Relaxed structures: Ga8Se7S

Sheets with different numbers of (001) layers were taken from layered Ga8Se7S, stacked as in the bulk. Indices refer to the conventional cell of the ordered crystal (Cm). On the hexagonal axes of the simpler crystal in which S and Se aren't told apart, (001) is of the type {0001}. Each sheet stands free in vacuum, and its atoms and in-plane lattice relaxed.

Ga8Se7S (Cm), relaxed in PBE+D3(BJ) (GPAW):
{"group": "Cm", "cell": {"a": 13.02, "b": 7.517, "c": 8.203, "beta": 105.3}, "sites": [["Ga", "2a", 0.0251, 0, 0.1552], ["Ga", "2a", 0.0258, 0.5, 0.1542], ["Ga", "2a", 0.4718, 0.5, 0.8449], ["Ga", "2a", 0.4743, 0, 0.8449], ["Ga", "4b", 0.2252, 0.2537, 0.8439], ["Ga", "4b", 0.2758, 0.2512, 0.1537], ["S", "2a", 0.2856, 0.5, 0.7117], ["Se", "2a", 0.2826, 0, 0.6942], ["Se", "2a", 0.3835, 0, 0.3033], ["Se", "2a", 0.384, 0.5, 0.3069], ["Se", "4b", 0.0324, 0.2499, 0.6942], ["Se", "4b", 0.1343, 0.2501, 0.3046]]}

A sheet of Ga8Se7S (Cm), 1 layer, relaxed in PBE+D3(BJ) (GPAW):
16
Lattice="7.5133 -0.0001 0 -3.7565 6.5067 0 0 0 17.8477" pbc="T T F"
Se -0.001 2.169 6.488
Se 3.757 2.169 6.488
Se -1.878 5.421 6.488
S 1.878 5.422 6.648
Ga -1.878 3.253 7.687
Ga 1.878 3.279 7.685
Ga 0.022 6.494 7.685
Ga 3.735 6.494 7.685
Ga -1.878 3.253 10.14
Ga 1.878 3.258 10.14
Ga 0.004 6.505 10.14
Ga 3.753 6.504 10.14
Se 0.001 2.168 11.337
Se 3.756 2.168 11.337
Se -1.878 5.423 11.337
Se 1.878 5.422 11.348

A sheet of Ga8Se7S (Cm), 2 layers, relaxed in PBE+D3(BJ) (GPAW):
32
Lattice="7.5167 -0.0001 0 -3.7582 6.5096 0 0 0 25.76" pbc="T T F"
Se 0.001 2.169 6.479
Se 3.761 2.172 6.479
Se -1.879 5.426 6.479
S 1.883 5.427 6.639
Ga -1.876 3.257 7.675
Ga 1.88 3.282 7.673
Ga 0.024 6.497 7.673
Ga 3.739 6.498 7.681
Ga -1.875 3.257 10.126
Ga 1.88 3.261 10.126
Ga 0.006 6.507 10.126
Ga 3.757 6.509 10.137
Se 0.003 2.175 11.323
Se 3.759 2.17 11.313
Se -1.873 5.425 11.323
Se 1.877 5.423 11.333
Se 1.883 1.087 14.421
Se 5.64 1.087 14.421
Se 3.762 4.34 14.421
S 0.003 4.341 14.562
Ga 0.003 2.202 15.608
Ga 3.761 2.171 15.615
Ga -1.85 5.411 15.608
Ga 1.856 5.411 15.608
Ga 0.003 2.18 18.063
Ga 3.761 2.171 18.065
Ga -1.869 5.422 18.063
Ga 1.875 5.422 18.062
Se 1.88 1.085 19.256
Se 5.643 1.085 19.256
Se 0.003 4.341 19.276
Se 3.761 4.344 19.256
